Relaxed structures: Hf4S7O

The amount of Cl in Hf4S7O was varied, by putting it in place of one S atom (site 2 of 7) in cells of 24 and 12 atoms. In each cell the atoms and the lattice relaxed.

Cl substituting for S (site 2 of 7) in Hf4S7O (P1), 7.14% Cl, relaxed in PBEsol (Quantum ESPRESSO):
24
Lattice="-0.0498 -5.7286 5.7823 6.173 5.7998 0.0179 -0.3583 6.1954 6.2442" pbc="T T T"
Hf 0.486 1.406 1.133
Hf 3.275 4.144 1.684
S 2.518 0.499 2.2
S 5.346 5.483 2.326
S 1.066 3.215 2.9
O 4.1 3.095 3.319
Hf 2.852 1.867 4.35
Hf 5.517 4.145 4.442
Cl 0.638 0.58 5.099
S 3.862 -0.308 5.17
S 3.717 5.641 5.35
S 1.628 -2.453 5.606
S 1.477 3.487 5.842
S 4.456 2.712 6.295
S 4.346 8.663 6.472
Hf 0.346 1.788 7.353
Hf 3.062 4.454 7.704
S 2.344 0.681 8.158
S 5.141 5.765 8.284
S 0.86 3.577 8.933
O 3.848 3.418 9.326
Hf 2.621 2.094 10.349
Hf 5.364 4.457 10.42
S 0.483 0.806 11.008

Cl substituting for S (site 2 of 7) in Hf4S7O (P1), 14.3% Cl, relaxed in PBEsol (Quantum ESPRESSO):
12
Lattice="-0.1423 6.0096 0.2675 -0.1848 0.2729 6 6.2998 -0.1531 -0.1944" pbc="T T T"
S 4.639 2.454 0.282
Hf 0.551 1.558 1.313
Hf 3.288 4.243 1.678
S 2.531 0.465 2.212
S 5.355 5.578 2.336
S 1.065 3.346 2.93
O 4.084 3.202 3.327
Hf 2.848 1.923 4.31
Hf 5.504 4.226 4.449
Cl 0.669 0.605 5.089
S 3.731 5.742 5.393
S 1.487 3.559 5.831
